Relaxed structures: Ca2Ir2Al

A uniaxial stress strained Ca2Ir2Al along [001]. Positive strain is tensile. Indices refer to the conventional cell of the ordered crystal (Immm). The atoms and the rest of the lattice relaxed, so that the only stress is the imposed one.

Ca2Ir2Al (Immm), -1.5% uniaxial strain along [001], relaxed in r2SCAN (VASP):
{"group": "Immm", "cell": {"a": 3.979, "b": 5.711, "c": 8.934}, "sites": [["Al", "2b", 0, 0.5, 0.5], ["Ca", "4i", 0, 0, 0.2956], ["Ir", "4g", 0, 0.2714, 0]]}

Ca2Ir2Al (Immm), -1.5% uniaxial strain along [001], relaxed in PBEsol (VASP):
{"group": "Immm", "cell": {"a": 3.975, "b": 5.67, "c": 8.826}, "sites": [["Al", "2b", 0, 0.5, 0.5], ["Ca", "4i", 0, 0, 0.2952], ["Ir", "4g", 0, 0.2721, 0]]}

Ca2Ir2Al (Immm), -0.75% uniaxial strain along [001], relaxed in r2SCAN (VASP):
{"group": "Immm", "cell": {"a": 3.97, "b": 5.707, "c": 9.002}, "sites": [["Al", "2b", 0, 0.5, 0.5], ["Ca", "4i", 0, 0, 0.2957], ["Ir", "4g", 0, 0.2715, 0]]}

Ca2Ir2Al (Immm), -0.75% uniaxial strain along [001], relaxed in PBEsol (VASP):
{"group": "Immm", "cell": {"a": 3.966, "b": 5.666, "c": 8.893}, "sites": [["Al", "2b", 0, 0.5, 0.5], ["Ca", "4i", 0, 0, 0.2953], ["Ir", "4g", 0, 0.2721, 0]]}

Ca2Ir2Al (Immm), +0.75% uniaxial strain along [001], relaxed in r2SCAN (VASP):
{"group": "Immm", "cell": {"a": 3.954, "b": 5.698, "c": 9.138}, "sites": [["Al", "2b", 0, 0.5, 0.5], ["Ca", "4i", 0, 0, 0.2962], ["Ir", "4g", 0, 0.2716, 0]]}

Ca2Ir2Al (Immm), +0.75% uniaxial strain along [001], relaxed in PBEsol (VASP):
{"group": "Immm", "cell": {"a": 3.95, "b": 5.657, "c": 9.027}, "sites": [["Al", "2b", 0, 0.5, 0.5], ["Ca", "4i", 0, 0, 0.2957], ["Ir", "4g", 0, 0.2723, 0]]}

Ca2Ir2Al (Immm), +1.5% uniaxial strain along [001], relaxed in r2SCAN (VASP):
{"group": "Immm", "cell": {"a": 3.947, "b": 5.694, "c": 9.206}, "sites": [["Al", "2b", 0, 0.5, 0.5], ["Ca", "4i", 0, 0, 0.2966], ["Ir", "4g", 0, 0.2717, 0]]}

Ca2Ir2Al (Immm), +1.5% uniaxial strain along [001], relaxed in PBEsol (VASP):
{"group": "Immm", "cell": {"a": 3.942, "b": 5.652, "c": 9.095}, "sites": [["Al", "2b", 0, 0.5, 0.5], ["Ca", "4i", 0, 0, 0.2959], ["Ir", "4g", 0, 0.2724, 0]]}

Ca2Ir2Al (Immm), +1.5% uniaxial strain along [001], other dimensions held, relaxed in r2SCAN (VASP):
{"group": "Immm", "cell": {"a": 3.962, "b": 5.702, "c": 9.206}, "sites": [["Al", "2b", 0, 0.5, 0.5], ["Ca", "4i", 0, 0, 0.2967], ["Ir", "4g", 0, 0.2717, 0]]}

Ca2Ir2Al (Immm), +1.5% uniaxial strain along [001], other dimensions held, relaxed in PBEsol (VASP):
{"group": "Immm", "cell": {"a": 3.958, "b": 5.662, "c": 9.095}, "sites": [["Al", "2b", 0, 0.5, 0.5], ["Ca", "4i", 0, 0, 0.2961], ["Ir", "4g", 0, 0.2724, 0]]}
